Relaxed structures: Sb2Te

Shear strain was applied to Sb2Te between [11-20] and [1-100]. The strain is the decrease of the right angle between them, in hundredths of a radian. Only the atoms relaxed in the strained cells.

Sb2Te (P-3m1), +1.5% shear strain between [11-20] and [1-100], relaxed in r2SCAN+D3(BJ) (our DFT code):
{"group": "P-1", "cell": {"a": 4.279, "b": 4.307, "c": 17.769, "alpha": 90.0, "beta": 90.0, "gamma": 119.35}, "sites": [["Sb", "2i", 0.0001, 0.0012, 0.3491], ["Sb", "2i", 0.3332, 0.6641, 0.1102], ["Sb", "2i", 0.3335, 0.666, 0.4343], ["Te", "1a", 0, 0, 0], ["Te", "2i", 0.3332, 0.6698, 0.795]]}

Sb2Te (P-3m1), +1.5% shear strain between [11-20] and [1-100], relaxed in rVV10 (VASP):
{"group": "P-1", "cell": {"a": 4.393, "b": 4.422, "c": 18.015, "alpha": 90.0, "beta": 90.0, "gamma": 119.35}, "sites": [["Sb", "2i", 0, 0.9992, 0.6533], ["Sb", "2i", 0.3332, 0.6649, 0.1112], ["Sb", "2i", 0.3333, 0.6654, 0.4326], ["Te", "1a", 0, 0, 0], ["Te", "2i", 0.3333, 0.67, 0.7938]]}

Sb2Te (P-3m1), +1.5% shear strain between [11-20] and [1-100], relaxed in HSE06+D3(BJ) (our DFT code):
{"group": "P-1", "cell": {"a": 4.212, "b": 4.239, "c": 17.106, "alpha": 90.0, "beta": 90.0, "gamma": 119.35}, "sites": [["Sb", "2i", 0.0005, 0.0007, 0.3472], ["Sb", "2i", 0.3333, 0.6648, 0.1124], ["Sb", "2i", 0.3338, 0.6655, 0.4357], ["Te", "1a", 0, 0, 0], ["Te", "2i", 0.3335, 0.6692, 0.7896]]}

Sb2Te (P-3m1), +3% shear strain between [11-20] and [1-100], relaxed in r2SCAN+D3(BJ) (our DFT code):
{"group": "P-1", "cell": {"a": 4.251, "b": 4.308, "c": 17.769, "alpha": 90.0, "beta": 90.0, "gamma": 118.71}, "sites": [["Sb", "2i", 0.0001, 0.0026, 0.3491], ["Sb", "2i", 0.3329, 0.6616, 0.1102], ["Sb", "2i", 0.3338, 0.6654, 0.4342], ["Te", "1a", 0, 0, 0], ["Te", "2i", 0.3329, 0.6732, 0.795]]}

Sb2Te (P-3m1), +3% shear strain between [11-20] and [1-100], relaxed in rVV10 (VASP):
{"group": "P-1", "cell": {"a": 4.364, "b": 4.422, "c": 18.015, "alpha": 90.0, "beta": 90.0, "gamma": 118.71}, "sites": [["Sb", "2i", 0.0004, 0.9991, 0.6534], ["Sb", "2i", 0.333, 0.6631, 0.1111], ["Sb", "2i", 0.3331, 0.6633, 0.4325], ["Te", "1a", 0, 0, 0], ["Te", "2i", 0.3332, 0.6733, 0.7939]]}

Sb2Te (P-3m1), +3% shear strain between [11-20] and [1-100], relaxed in HSE06+D3(BJ) (our DFT code):
{"group": "P-1", "cell": {"a": 4.184, "b": 4.24, "c": 17.106, "alpha": 90.0, "beta": 90.0, "gamma": 118.71}, "sites": [["Sb", "2i", 0.0002, 0.9983, 0.6528], ["Sb", "2i", 0.3332, 0.6632, 0.1124], ["Sb", "2i", 0.3332, 0.6646, 0.4356], ["Te", "1a", 0, 0, 0], ["Te", "2i", 0.3334, 0.6719, 0.7896]]}

Sb2Te (P-3m1), +4.5% shear strain between [11-20] and [1-100], relaxed in r2SCAN+D3(BJ) (our DFT code):
{"group": "P-1", "cell": {"a": 4.223, "b": 4.308, "c": 17.769, "alpha": 90.0, "beta": 90.0, "gamma": 118.05}, "sites": [["Sb", "2i", 0.0001, 0.9966, 0.651], ["Sb", "2i", 0.3324, 0.659, 0.1101], ["Sb", "2i", 0.3338, 0.6641, 0.4341], ["Te", "1a", 0, 0, 0], ["Te", "2i", 0.3325, 0.6767, 0.7951]]}

Sb2Te (P-3m1), +4.5% shear strain between [11-20] and [1-100], relaxed in rVV10 (VASP):
{"group": "P-1", "cell": {"a": 4.336, "b": 4.423, "c": 18.015, "alpha": 90.0, "beta": 90.0, "gamma": 118.05}, "sites": [["Sb", "2i", 0.0008, 0.9993, 0.6534], ["Sb", "2i", 0.3327, 0.6611, 0.1111], ["Sb", "2i", 0.3328, 0.6608, 0.4323], ["Te", "1a", 0, 0, 0], ["Te", "2i", 0.3331, 0.6767, 0.794]]}

Sb2Te (P-3m1), +4.5% shear strain between [11-20] and [1-100], relaxed in HSE06+D3(BJ) (our DFT code):
{"group": "P-1", "cell": {"a": 4.157, "b": 4.24, "c": 17.106, "alpha": 90.0, "beta": 90.0, "gamma": 118.05}, "sites": [["Sb", "2i", 0.0001, 0.9975, 0.6528], ["Sb", "2i", 0.3326, 0.6613, 0.1124], ["Sb", "2i", 0.3336, 0.6635, 0.4356], ["Te", "1a", 0, 0, 0], ["Te", "2i", 0.3329, 0.6744, 0.7897]]}
